Relaxed structures: Nb3VN4

In Nb3VN4, every V atom was replaced by Al, Ti or Mo. Each began in the structure of Nb3VN4, and the atoms and the lattice relaxed within its symmetry.

Nb3TiN4 (P-6m2), held on the lattice of Nb3VN4, relaxed in PBE (Quantum ESPRESSO):
{"group": "P-6m2", "cell": {"a": 2.917, "c": 11.292}, "sites": [["N", "2h", "1/3", "2/3", 0.1268], ["N", "2h", "1/3", "2/3", 0.3791], ["Nb", "1e", "2/3", "1/3", 0], ["Nb", "2i", "2/3", "1/3", 0.2548], ["Ti", "1f", "2/3", "1/3", 0.5]]}
